Relaxed structures: ScNbP2Br2

In ScNbP2Br2, every Br atom was replaced by Cl or I. Each began in the structure of ScNbP2Br2, and the atoms and the lattice relaxed within its symmetry.

ScNbP2Cl2 (Pm), held on the lattice of ScNbP2Br2, relaxed in PBE+D3(BJ) (VASP):
{"group": "Pm", "cell": {"a": 5.745, "b": 3.605, "c": 6.581, "beta": 91.56}, "sites": [["Cl", "1a", 0.7667, 0, 0.3258], ["Cl", "1b", 0.2407, 0.5, 0.1711], ["Nb", "1b", 0.0055, 0.5, 0.5528], ["P", "1a", 0.2588, 0, 0.6651], ["P", "1b", 0.7329, 0.5, 0.8026], ["Sc", "1a", 0.9954, 0, 0.9826]]}
